Monoclinic Ta2VO6 from first principles

This crystal was derived from Ta2TiO6 (C2/m) by rearranging the Ti and Ta atoms into a pattern of space group Cm, then replacing Ti by V.

How was it computed?
Structure relaxed by r2SCAN in the program VASP. Also run on that structure: the hybrid HSE06 (VASP).

Computing times, on virtual CPUs of a shared Intel Xeon server
Method | k-points | One run
r2SCAN (VASP) | 6×6×5 | not given
HSE06 (VASP) | 3×3×3 | not given
PBEsol+DMFT (w2dynamics) | 6×6×6 | 18 min on 8 CPUs
One run is the wall time to compute the 18-atom cell from scratch, at fixed geometry with those k-points, plus any analysis of its bands, orbitals and charges, which differs between methods. DMFT's k-points and times are for primitive cells, which can have fewer atoms, and one run covers its bands and all the iterations of its loop.

Bulk Ta2VO6 was computed with parallel spins. At its relaxed geometry under PBEsol, one antiparallel start ends within 15 meV per magnetic atom, so the true order is left open.

Where are the atoms?
data_Ta2VO6
_symmetry_space_group_name_H-M 'Cm'
_symmetry_Int_Tables_number 8
_cell_length_a 9.08
_cell_length_b 6.74
_cell_length_c 7.421
_cell_angle_alpha 90
_cell_angle_beta 113.47
_cell_angle_gamma 90
loop_
_atom_site_label
_atom_site_fract_x
_atom_site_fract_y
_atom_site_fract_z
O1 0.0111 0.3002 0.0079
O2 0.1105 0 0.3125
O3 0.893 0 0.6878
O4 0.2478 0 0.0437
O5 0.7643 0 0.9634
O6 0.4406 0 0.6236
O7 0.5696 0 0.3708
O8 0.1595 0.2037 0.6601
O9 0.3392 0.3044 0.3343
V1 0.0054 0 0.0003
Ta1 0.007 0 0.51
Ta2 0.3268 0 0.3191
Ta3 0.6703 0 0.6805
V2 0.3367 0 0.832
Ta4 0.6515 0 0.152

What does the calculation predict?
Property | Method and value
Band gap (eV) | r2SCAN gives 0.08, HSE06 gives 0.84
Formation energy (eV/atom) | r2SCAN gives −2.981
Spin moment per atom (μB) | r2SCAN gives 0.33, HSE06 gives 0.33
Volume per atom (Å³) | r2SCAN gives 11.57

The r2SCAN gap is so narrow that the bands may be crossed or inverted. Dynamical mean-field theory (PBEsol+DMFT in w2dynamics; U = 5.8 eV and J = 0.64 eV on V d; a static U of 8 eV on O p) describes the paramagnet at 600 K. Such results depend on U and J, and a gap is typically 0.6 eV off. The paramagnet is an insulator, whose states are 85% V d just below the gap and 3% just above. It has a gap of about 1.8 eV and unscreened d moments of up to 2.9 μB.

What is known of its stability?
At 0 K, the machine-learned potential MACE-MPA-0 finds no imaginary vibration in a supercell of 72 atoms.